Relaxed structures: LaPt5

Shear strain was applied to LaPt5 between [1-100] and [11-20]. The strain is the decrease of the right angle between them, in hundredths of a radian. Only the atoms relaxed in the strained cells.

LaPt5 (P6/mmm), relaxed in WC (Quantum ESPRESSO):
{"group": "P6/mmm", "cell": {"a": 5.391, "c": 4.388}, "sites": [["La", "1a", 0, 0, 0], ["Pt", "2c", "1/3", "2/3", 0], ["Pt", "3g", 0, 0.5, 0.5]]}

LaPt5 (P6/mmm), +1.8% shear strain between [1-100] and [11-20], relaxed in r2SCAN (VASP):
{"group": "P2/m", "cell": {"a": 5.38, "b": 4.407, "c": 5.422, "beta": 119.22}, "sites": [["La", "1a", 0, 0, 0], ["Pt", "1e", 0.5, 0.5, 0], ["Pt", "1f", 0, 0.5, 0.5], ["Pt", "1h", 0.5, 0.5, 0.5], ["Pt", "2m", 0.3334, 0, 0.6673]]}

LaPt5 (P6/mmm), +1.8% shear strain between [1-100] and [11-20], relaxed in PBE (VASP):
{"group": "P2/m", "cell": {"a": 5.405, "b": 4.435, "c": 5.448, "beta": 119.22}, "sites": [["La", "1a", 0, 0, 0], ["Pt", "1e", 0.5, 0.5, 0], ["Pt", "1f", 0, 0.5, 0.5], ["Pt", "1h", 0.5, 0.5, 0.5], ["Pt", "2m", 0.3334, 0, 0.6672]]}

LaPt5 (P6/mmm), +3.6% shear strain between [1-100] and [11-20], relaxed in r2SCAN (VASP):
{"group": "P2/m", "cell": {"a": 5.338, "b": 4.407, "c": 5.423, "beta": 118.44}, "sites": [["La", "1a", 0, 0, 0], ["Pt", "1e", 0.5, 0.5, 0], ["Pt", "1f", 0, 0.5, 0.5], ["Pt", "1h", 0.5, 0.5, 0.5], ["Pt", "2m", 0.3334, 0, 0.6679]]}

LaPt5 (P6/mmm), +3.6% shear strain between [1-100] and [11-20], relaxed in PBE (VASP):
{"group": "P2/m", "cell": {"a": 5.363, "b": 4.435, "c": 5.449, "beta": 118.44}, "sites": [["La", "1a", 0, 0, 0], ["Pt", "1e", 0.5, 0.5, 0], ["Pt", "1f", 0, 0.5, 0.5], ["Pt", "1h", 0.5, 0.5, 0.5], ["Pt", "2m", 0.3334, 0, 0.6678]]}

LaPt5 (P6/mmm), +5.4% shear strain between [1-100] and [11-20], relaxed in r2SCAN (VASP):
{"group": "P2/m", "cell": {"a": 5.296, "b": 4.407, "c": 5.424, "beta": 117.66}, "sites": [["La", "1a", 0, 0, 0], ["Pt", "1e", 0.5, 0.5, 0], ["Pt", "1f", 0, 0.5, 0.5], ["Pt", "1h", 0.5, 0.5, 0.5], ["Pt", "2m", 0.3335, 0, 0.6685]]}

LaPt5 (P6/mmm), +5.4% shear strain between [1-100] and [11-20], relaxed in PBE (VASP):
{"group": "P2/m", "cell": {"a": 5.321, "b": 4.435, "c": 5.45, "beta": 117.66}, "sites": [["La", "1a", 0, 0, 0], ["Pt", "1e", 0.5, 0.5, 0], ["Pt", "1f", 0, 0.5, 0.5], ["Pt", "1h", 0.5, 0.5, 0.5], ["Pt", "2m", 0.3335, 0, 0.6682]]}

LaPt5 (P6/mmm), +5.4% shear strain between [1-100] and [11-20], relaxed in WC (Quantum ESPRESSO):
{"group": "P2/m", "cell": {"a": 5.266, "b": 4.388, "c": 5.394, "beta": 117.66}, "sites": [["La", "1a", 0, 0, 0], ["Pt", "1e", 0.5, 0.5, 0], ["Pt", "1f", 0, 0.5, 0.5], ["Pt", "1h", 0.5, 0.5, 0.5], ["Pt", "2m", 0.3335, 0, 0.668]]}
